Relaxed structures: La2BiO2

Shear strain was applied to La2BiO2 between [001] and [100]. The strain is the decrease of the right angle between them, in hundredths of a radian. Only the atoms relaxed in the strained cells.

La2BiO2 (I4/mmm), relaxed in LDA (VASP):
{"group": "I4/mmm", "cell": {"a": 4.0, "c": 13.944}, "sites": [["Bi", "2a", 0, 0, 0], ["La", "4e", 0, 0, 0.3365], ["O", "4d", 0, 0.5, 0.25]]}

La2BiO2 (I4/mmm), +1.12% shear strain between [001] and [100], relaxed in r2SCAN (our DFT code):
{"group": "C2/m", "cell": {"a": 14.776, "b": 4.077, "c": 4.078, "beta": 105.38}, "sites": [["Bi", "2a", 0, 0, 0], ["La", "4i", 0.1647, 0.5, 0.6677], ["O", "4i", 0.25, 0.5, 0.2499]]}

La2BiO2 (I4/mmm), +1.12% shear strain between [001] and [100], relaxed in PBEsol (our DFT code):
{"group": "C2/m", "cell": {"a": 14.592, "b": 4.032, "c": 4.032, "beta": 105.4}, "sites": [["Bi", "2a", 0, 0, 0], ["La", "4i", 0.1641, 0.5, 0.667], ["O", "4i", 0.25, 0.5, 0.2499]]}

La2BiO2 (I4/mmm), +1.12% shear strain between [001] and [100], relaxed in LDA (VASP):
{"group": "C2/m", "cell": {"a": 14.463, "b": 4.0, "c": 4.0, "beta": 105.41}, "sites": [["Bi", "2a", 0, 0, 0], ["La", "4i", 0.1635, 0.5, 0.6664], ["O", "4i", 0.25, 0.5, 0.2498]]}

La2BiO2 (I4/mmm), +1.12% shear strain between [001] and [100], relaxed in HSE06 (our DFT code):
{"group": "C2/m", "cell": {"a": 14.8, "b": 4.065, "c": 4.065, "beta": 105.3}, "sites": [["Bi", "2a", 0, 0, 0], ["La", "4i", 0.1654, 0.5, 0.6684], ["O", "4i", 0.25, 0.5, 0.2499]]}

La2BiO2 (I4/mmm), +2.25% shear strain between [001] and [100], relaxed in r2SCAN (our DFT code):
{"group": "C2/m", "cell": {"a": 14.733, "b": 4.077, "c": 4.078, "beta": 104.78}, "sites": [["Bi", "2a", 0, 0, 0], ["La", "4i", 0.1647, 0.5, 0.6707], ["O", "4i", 0.25, 0.5, 0.2498]]}

La2BiO2 (I4/mmm), +2.25% shear strain between [001] and [100], relaxed in PBEsol (our DFT code):
{"group": "C2/m", "cell": {"a": 14.549, "b": 4.032, "c": 4.033, "beta": 104.8}, "sites": [["Bi", "2a", 0, 0, 0], ["La", "4i", 0.1641, 0.5, 0.6699], ["O", "4i", 0.25, 0.5, 0.2497]]}

La2BiO2 (I4/mmm), +2.25% shear strain between [001] and [100], relaxed in LDA (VASP):
{"group": "C2/m", "cell": {"a": 14.42, "b": 4.0, "c": 4.0, "beta": 104.81}, "sites": [["Bi", "2a", 0, 0, 0], ["La", "4i", 0.1635, 0.5, 0.6693], ["O", "4i", 0.25, 0.5, 0.2497]]}

La2BiO2 (I4/mmm), +2.25% shear strain between [001] and [100], relaxed in HSE06 (our DFT code):
{"group": "C2/m", "cell": {"a": 14.756, "b": 4.065, "c": 4.065, "beta": 104.7}, "sites": [["Bi", "2a", 0, 0, 0], ["La", "4i", 0.1654, 0.5, 0.6714], ["O", "4i", 0.25, 0.5, 0.2498]]}

La2BiO2 (I4/mmm), +3.38% shear strain between [001] and [100], relaxed in r2SCAN (our DFT code):
{"group": "C2/m", "cell": {"a": 14.689, "b": 4.077, "c": 4.078, "beta": 104.17}, "sites": [["Bi", "2a", 0, 0, 0], ["La", "4i", 0.1647, 0.5, 0.6737], ["O", "4i", 0.2499, 0.5, 0.2497]]}

La2BiO2 (I4/mmm), +3.38% shear strain between [001] and [100], relaxed in PBEsol (our DFT code):
{"group": "C2/m", "cell": {"a": 14.506, "b": 4.032, "c": 4.033, "beta": 104.2}, "sites": [["Bi", "2a", 0, 0, 0], ["La", "4i", 0.1641, 0.5, 0.6729], ["O", "4i", 0.2499, 0.5, 0.2496]]}

La2BiO2 (I4/mmm), +3.38% shear strain between [001] and [100], relaxed in LDA (VASP):
{"group": "C2/m", "cell": {"a": 14.378, "b": 4.0, "c": 4.0, "beta": 104.21}, "sites": [["Bi", "2a", 0, 0, 0], ["La", "4i", 0.1635, 0.5, 0.6722], ["O", "4i", 0.2499, 0.5, 0.2495]]}

La2BiO2 (I4/mmm), +3.38% shear strain between [001] and [100], relaxed in HSE06 (our DFT code):
{"group": "C2/m", "cell": {"a": 14.713, "b": 4.065, "c": 4.065, "beta": 104.09}, "sites": [["Bi", "2a", 0, 0, 0], ["La", "4i", 0.1654, 0.5, 0.6744], ["O", "4i", 0.2499, 0.5, 0.2497]]}

La2BiO2 (I4/mmm), +3.38% shear strain between [001] and [100], relaxed in HSE12s (our DFT code):
{"group": "C2/m", "cell": {"a": 14.721, "b": 4.062, "c": 4.063, "beta": 104.07}, "sites": [["Bi", "2a", 0, 0, 0], ["La", "4i", 0.1657, 0.5, 0.6747], ["O", "4i", 0.2499, 0.5, 0.2497]]}
